Hexagonal Nb4VCN4 from first principles

Nb4VCN4 was modelled from Nb4WCN4 (P-6m2; itself made from NbN by substitution) by replacing W by V.

Method
Our DFT code relaxed the cell in r2SCAN, with our DFT code's soft PAW datasets, plane waves to 500 eV, Gaussian smearing of 0.1 eV. A copy was also relaxed with the hybrid HSE06 (our DFT code).

Computing times, on virtual CPUs of a shared AMD EPYC server
Method | k-points | One run
r2SCAN (our DFT code) | 13×13×2 | 35 s on 1 CPU
rSCAN (VASP) | 13×13×2 | not given
r2SCAN-L (VASP) | 13×13×2 | not given
HSE06 (our DFT code) | 12×12×2 | 38 s on 4 CPUs
HSE12s+SOC (our DFT code) | 12×12×2 | 4.8 min on 16 CPUs
PBEsol+DMFT (w2dynamics) | 18×18×4 | not given
One run is the wall time to compute the 10-atom cell from scratch, at fixed geometry with those k-points, plus any analysis of its bands, orbitals and charges, which differs between methods. DMFT's k-points and times are for primitive cells, which can have fewer atoms, and one run covers its bands and all the iterations of its loop.

The formation energy's elemental references include diamond-cubic C. The resistivity is only the part that phonons cause in a perfect, ordered crystal, by the Boltzmann equation with harmonic phonons and no thermal expansion. In tests, half of 74 compounds measured 1.1 to 2 times r2SCAN's value, or 1.2 to 2.1 times PBEsol's, in part from their defects. A quarter measured more, carbides often several times as much, and a few about a third less than was computed. The mean over directions is the inverse of the mean conductivity, and is near a polycrystal's value. HSE06 tends to make a metal's bands too wide and its moments too large, so a GGA is often nearer to measurement.

Properties
Property | Method and value
Formation energy (eV/atom) | r2SCAN gives −1.093, HSE06 gives −1.042
Volume per atom (Å³) | r2SCAN gives 10.55, HSE06 gives 10.34
Resistivity from phonons at 300 K (mean over directions), in μΩ cm | r2SCAN gives 23.5

It has no band gap in r2SCAN, and the states at the Fermi level are mainly Nb d. It has none in HSE06 or HSE12s+SOC either. Dynamical mean-field theory (PBEsol+DMFT in w2dynamics; U = 3.1 eV and J = 0.48 eV on Nb d; U = 5.8 eV and J = 0.64 eV on V d; a static U of 6 eV on N p) describes the paramagnet at 600 K. Such results depend on U and J, and some true Mott insulators stay metals. The paramagnet is a Fermi liquid. It has a mass enhancement of 1.1 and no large unscreened d moment.

Stability
At 0 K, r2SCAN finds no imaginary vibration in a supercell of 500 atoms.

Structure
The crystal is hexagonal (P-6m2). Its primitive cell in POSCAR format:
Nb4VCN4
1.0
2.9379 0 0
-1.4689 2.5443 0
0 0 14.1078
C N Nb V
1 4 4 1
Direct
0.3333 0.6667 0.5
0.3333 0.6667 0.7066
0.3333 0.6667 0.9086
0.3333 0.6667 0.0914
0.3333 0.6667 0.2934
0.6667 0.3333 0.8063
0.6667 0.3333 0.1937
0.6667 0.3333 0.399
0.6667 0.3333 0.601
0.6667 0.3333 0